Mn2TeSe2O8 (C2/c)

The starting structure is that of Co2Te3O8 (C2/c), with Co replaced by Mn, and the Te on one of its sites replaced by Se.

VASP relaxed the atoms and the lattice in PBE+U, with PBE PAW potentials (O, Mn_pv, Se, Te), a 520 eV cutoff, Gaussian smearing of 0.05 eV, U = 3.9 eV on Mn d and 5×5×2 k-points along the computed cell's own vectors. r2SCAN was run once at that geometry, with no U, from the same starting spins. The spins are collinear and spin–orbit coupling is left out, so no moment has an orbital part. An atom's moment is the part within a sphere round it, so the atoms' moments needn't add up to the cell's. In a test, such moments on V to Ni lay typically 0.2 to 0.4 μB from measured ordered moments. In a test, a search of spin orders like the one below ended with antiparallel spins for three in four known antiferromagnets, and with parallel ones for seven in eight ferromagnets.

Computing times, on virtual CPUs of a shared Intel Xeon server
Method | k-points | Work | Runs | Total CPU time
PBE+U (VASP) | 5×5×2 | 1 cell of 26 atoms, relaxed | 6 | 3.9 h
r2SCAN (VASP) | 5×5×2 | 1 cell of 26 atoms, fixed geometry | 1 | 76 min
A total includes any relaxation, mostly from another method's geometry, and further runs for band edges, spin states, other properties or references, whose cells and meshes can differ.

The PBE+U formation energy is against the pure elements, each relaxed by the same method but with no U on Mn. It includes the fitted corrections of Wang et al. (2021) that the Materials Project uses: −0.687 eV for each O and −1.668 eV for each Mn. In a test on known compounds, such values lay typically 0.05 eV per atom from measured enthalpies, and over 0.18 in one case of ten. It doesn't show whether the crystal is stable against other compounds.

Net spin moment of the 26-atom cell: PBE+U gives 0.00 μB, r2SCAN gives 0.00 μB
Formation energy: PBE+U gives −1.615 eV/atom
Volume: PBE+U gives 16.86 Å³ per atom

In PBE+U the state given has antiparallel spins that cancel, and a gap at the computed k-points. Its spins started with sizes of 5 μB on Mn. The crystal was first relaxed from a start with parallel spins, and two other patterns of signs were then tried at that geometry. The lower lay 6 meV per atom of Mn below the first state, so it was relaxed in its turn and is the one given. The first had parallel spins, with a net moment of 20.00 μB for this cell. So small a difference leaves the true order open. The relaxation kept the symmetry of the atoms and their starting spins. Any distortions of under 0.02 Å were then averaged out.

The crystal is monoclinic (C2/c). Its 26-atom cell in POSCAR format:
Mn2TeSe2O8
1.0
6.6511 -2.748 -0.0153
6.6511 2.748 -0.0153
-1.9063 0 11.993
O Mn Se Te
16 4 4 2
Direct
0.7484 0.7376 0.9641
0.2624 0.2516 0.5359
0.2516 0.2624 0.0359
0.7376 0.7484 0.4641
0.4855 0.1113 0.8153
0.8887 0.5145 0.6847
0.5145 0.8887 0.1847
0.1113 0.4855 0.3153
0.0147 0.7491 0.8571
0.2509 0.9853 0.6429
0.9958 0.8515 0.1489
0.1485 0.0042 0.3511
0.0042 0.1485 0.8511
0.8515 0.9958 0.6489
0.7491 0.0147 0.3571
0.9853 0.2509 0.1429
0.9297 0.61 0.1442
0.39 0.0703 0.3558
0.0703 0.39 0.8558
0.61 0.9297 0.6442
0.9854 0.7153 0.4283
0.2847 0.0146 0.0717
0.0146 0.2847 0.5717
0.7153 0.9854 0.9283
0.1402 0.8598 0.75
0.8598 0.1402 0.25

Spin moments in μB, in the same order of atoms:
PBE+U: 0.01 −0.01 −0.01 0.01 0.00 0.00 0.00 0.00 −0.01 0.01 0.01 −0.01 −0.01 0.01 −0.01 0.01 4.62 −4.62 −4.62 4.62 −0.01 0.01 0.01 −0.01 0.00 0.00
r2SCAN: 0.01 −0.01 −0.01 0.01 0.00 0.00 0.00 0.00 −0.01 0.01 0.03 −0.03 −0.03 0.03 −0.01 0.01 4.55 −4.55 −4.55 4.55 −0.01 0.01 0.01 −0.01 0.00 0.00